Crystal record: Sr2PdAuIn4 (Amm2)

The starting structure is a calculated one from the Open Quantum Materials Database.

r2SCAN: meta-GGA DFT (our DFT code), gave the structure
PBEsol: plane-wave DFT (our DFT code), relaxed for itself
MACE-MPA-0: machine-learned potential, relaxed for itself

Computing times, on virtual CPUs of a shared AMD EPYC server
Method | k-points | One run
r2SCAN (our DFT code) | 5×9×9 | 2.3 min on 1 CPU
r2SCAN (VASP) | 5×9×9 | not given
PBEsol (our DFT code) | 5×9×9 | 95 s on 1 CPU
r2SCAN+SOC (our DFT code) | 5×9×9 | 3.2 min on 2 CPUs
HSE06 (our DFT code) | 5×9×9 | 80 s on 12 CPUs
HSEsol (our DFT code) | 5×9×9 | 73 s on 12 CPUs
MACE-MPA-0 | n/a | under 1 s on 1 CPU
One run is the wall time to compute the 8-atom cell from scratch, at fixed geometry with those k-points, plus any analysis of its bands, orbitals and charges, which differs between methods.

The density of states is a broadened average over interpolated bands, and can be 20% or more from the value at the Fermi level itself.

The crystal is orthorhombic (Amm2). Its primitive cell in extended XYZ format, in Å:
8
Lattice="7.85 0 0 0 2.2896 5.6224 0 -2.2896 5.6224" pbc="T T T"
Sr 0 0 11.243
Sr 3.925 0 1.422
Pd 0 0 3.137
In 1.504 0 7.989
In 6.346 0 7.989
In 2.352 0 4.643
In 5.498 0 4.643
Au 3.925 0 9.48

At 0 K, PBEsol finds no imaginary vibration at the zone centre.

Property | r2SCAN | PBEsol | MACE-MPA-0
Formation energy (eV/atom) | −0.667 | −0.597 | −0.575
Volume per atom (Å³) | 25.26 | 24.41 | 25.83
Bulk modulus (GPa) | n/a | 54 | 43
Density of states at E_F (states/eV per atom) | 0.38 | 0.42 | n/a
Shear modulus (GPa) | n/a | 26 | 19
Debye temperature from elasticity (K) | n/a | 207 | 181
Highest phonon at Γ (cm⁻¹) | n/a | 154 | 126

It has no band gap in r2SCAN. It has none in HSE06 or HSEsol either.